Relaxed structures: Sb2PI

Hydrostatic pressure was applied to Sb2PI. The atoms and the lattice relaxed at each pressure.

Sb2PI (P3m1), unstable to distortion according to a learned potential, relaxed in r2SCAN+D3(BJ):
{"group": "P3m1", "cell": {"a": 3.958, "c": 25.175}, "sites": [["I", "1b", "1/3", "2/3", 0.0438], ["I", "1c", "2/3", "1/3", 0.2255], ["I", "1c", "2/3", "1/3", 0.918], ["P", "1a", 0, 0, 0.3918], ["P", "1a", 0, 0, 0.6358], ["P", "1b", "1/3", "2/3", 0.7724], ["Sb", "1a", 0, 0, 0.1316], ["Sb", "1a", 0, 0, 0.8268], ["Sb", "1b", "1/3", "2/3", 0.3386], ["Sb", "1b", "1/3", "2/3", 0.5469], ["Sb", "1c", "2/3", "1/3", 0.4802], ["Sb", "1c", "2/3", "1/3", 0.6887]]}

Sb2PI (P3m1), unstable to distortion according to a learned potential, relaxed in PBE+D3(BJ):
{"group": "P3m1", "cell": {"a": 3.946, "c": 24.473}, "sites": [["I", "1b", "1/3", "2/3", 0.0425], ["I", "1c", "2/3", "1/3", 0.2293], ["I", "1c", "2/3", "1/3", 0.9189], ["P", "1a", 0, 0, 0.3952], ["P", "1a", 0, 0, 0.6319], ["P", "1b", "1/3", "2/3", 0.7682], ["Sb", "1a", 0, 0, 0.1328], ["Sb", "1a", 0, 0, 0.8254], ["Sb", "1b", "1/3", "2/3", 0.3389], ["Sb", "1b", "1/3", "2/3", 0.5503], ["Sb", "1c", "2/3", "1/3", 0.4786], ["Sb", "1c", "2/3", "1/3", 0.688]]}

Sb2PI (P3m1), at 1.5 GPa, relaxed in r2SCAN+D3(BJ):
{"group": "P3m1", "cell": {"a": 3.925, "c": 24.639}, "sites": [["I", "1b", "1/3", "2/3", 0.0421], ["I", "1c", "2/3", "1/3", 0.2267], ["I", "1c", "2/3", "1/3", 0.9199], ["P", "1a", 0, 0, 0.3928], ["P", "1a", 0, 0, 0.6342], ["P", "1b", "1/3", "2/3", 0.7712], ["Sb", "1a", 0, 0, 0.1313], ["Sb", "1a", 0, 0, 0.8272], ["Sb", "1b", "1/3", "2/3", 0.338], ["Sb", "1b", "1/3", "2/3", 0.5483], ["Sb", "1c", "2/3", "1/3", 0.4794], ["Sb", "1c", "2/3", "1/3", 0.6888]]}

Sb2PI (P3m1), at 1.5 GPa, relaxed in PBE+D3(BJ):
{"group": "P3m1", "cell": {"a": 3.906, "c": 24.148}, "sites": [["I", "1b", "1/3", "2/3", 0.0411], ["I", "1c", "2/3", "1/3", 0.2297], ["I", "1c", "2/3", "1/3", 0.921], ["P", "1a", 0, 0, 0.3953], ["P", "1a", 0, 0, 0.6311], ["P", "1b", "1/3", "2/3", 0.7681], ["Sb", "1a", 0, 0, 0.1323], ["Sb", "1a", 0, 0, 0.8266], ["Sb", "1b", "1/3", "2/3", 0.3377], ["Sb", "1b", "1/3", "2/3", 0.5509], ["Sb", "1c", "2/3", "1/3", 0.4775], ["Sb", "1c", "2/3", "1/3", 0.6886]]}

Sb2PI (P3m1), at 3 GPa, relaxed in r2SCAN+D3(BJ):
{"group": "P3m1", "cell": {"a": 3.895, "c": 24.265}, "sites": [["I", "1b", "1/3", "2/3", 0.0412], ["I", "1c", "2/3", "1/3", 0.2278], ["I", "1c", "2/3", "1/3", 0.9212], ["P", "1a", 0, 0, 0.3936], ["P", "1a", 0, 0, 0.633], ["P", "1b", "1/3", "2/3", 0.7703], ["Sb", "1a", 0, 0, 0.1313], ["Sb", "1a", 0, 0, 0.8274], ["Sb", "1b", "1/3", "2/3", 0.3375], ["Sb", "1b", "1/3", "2/3", 0.5492], ["Sb", "1c", "2/3", "1/3", 0.4786], ["Sb", "1c", "2/3", "1/3", 0.6889]]}

Sb2PI (P3m1), at 3 GPa, relaxed in PBE+D3(BJ):
{"group": "P3m1", "cell": {"a": 3.869, "c": 23.931}, "sites": [["I", "1b", "1/3", "2/3", 0.0402], ["I", "1c", "2/3", "1/3", 0.2301], ["I", "1c", "2/3", "1/3", 0.9223], ["P", "1a", 0, 0, 0.3955], ["P", "1a", 0, 0, 0.6305], ["P", "1b", "1/3", "2/3", 0.7679], ["Sb", "1a", 0, 0, 0.1321], ["Sb", "1a", 0, 0, 0.8274], ["Sb", "1b", "1/3", "2/3", 0.3368], ["Sb", "1b", "1/3", "2/3", 0.5514], ["Sb", "1c", "2/3", "1/3", 0.4765], ["Sb", "1c", "2/3", "1/3", 0.6892]]}

Sb2PI (P3m1), at 4.5 GPa, relaxed in r2SCAN+D3(BJ):
{"group": "P3m1", "cell": {"a": 3.865, "c": 24.001}, "sites": [["I", "1b", "1/3", "2/3", 0.0406], ["I", "1c", "2/3", "1/3", 0.2287], ["I", "1c", "2/3", "1/3", 0.9221], ["P", "1a", 0, 0, 0.3941], ["P", "1a", 0, 0, 0.6321], ["P", "1b", "1/3", "2/3", 0.7696], ["Sb", "1a", 0, 0, 0.1314], ["Sb", "1a", 0, 0, 0.8277], ["Sb", "1b", "1/3", "2/3", 0.337], ["Sb", "1b", "1/3", "2/3", 0.5498], ["Sb", "1c", "2/3", "1/3", 0.4778], ["Sb", "1c", "2/3", "1/3", 0.6891]]}

Sb2PI (P3m1), at 4.5 GPa, relaxed in PBE+D3(BJ):
{"group": "P3m1", "cell": {"a": 3.832, "c": 23.79}, "sites": [["I", "1b", "1/3", "2/3", 0.0396], ["I", "1c", "2/3", "1/3", 0.2304], ["I", "1c", "2/3", "1/3", 0.9232], ["P", "1a", 0, 0, 0.3956], ["P", "1a", 0, 0, 0.63], ["P", "1b", "1/3", "2/3", 0.7677], ["Sb", "1a", 0, 0, 0.1319], ["Sb", "1a", 0, 0, 0.8282], ["Sb", "1b", "1/3", "2/3", 0.336], ["Sb", "1b", "1/3", "2/3", 0.5519], ["Sb", "1c", "2/3", "1/3", 0.4757], ["Sb", "1c", "2/3", "1/3", 0.6898]]}

Sb2PI (P3m1), at 6 GPa, relaxed in r2SCAN+D3(BJ):
{"group": "P3m1", "cell": {"a": 3.836, "c": 23.806}, "sites": [["I", "1b", "1/3", "2/3", 0.0401], ["I", "1c", "2/3", "1/3", 0.2293], ["I", "1c", "2/3", "1/3", 0.9228], ["P", "1a", 0, 0, 0.3945], ["P", "1a", 0, 0, 0.6313], ["P", "1b", "1/3", "2/3", 0.769], ["Sb", "1a", 0, 0, 0.1315], ["Sb", "1a", 0, 0, 0.8281], ["Sb", "1b", "1/3", "2/3", 0.3365], ["Sb", "1b", "1/3", "2/3", 0.5503], ["Sb", "1c", "2/3", "1/3", 0.4771], ["Sb", "1c", "2/3", "1/3", 0.6893]]}

Sb2PI (P3m1), at 6 GPa, relaxed in PBE+D3(BJ):
{"group": "P3m1", "cell": {"a": 3.794, "c": 23.714}, "sites": [["I", "1b", "1/3", "2/3", 0.0391], ["I", "1c", "2/3", "1/3", 0.2306], ["I", "1c", "2/3", "1/3", 0.924], ["P", "1a", 0, 0, 0.3955], ["P", "1a", 0, 0, 0.6298], ["P", "1b", "1/3", "2/3", 0.7677], ["Sb", "1a", 0, 0, 0.1318], ["Sb", "1a", 0, 0, 0.829], ["Sb", "1b", "1/3", "2/3", 0.335], ["Sb", "1b", "1/3", "2/3", 0.5524], ["Sb", "1c", "2/3", "1/3", 0.4748], ["Sb", "1c", "2/3", "1/3", 0.6905]]}
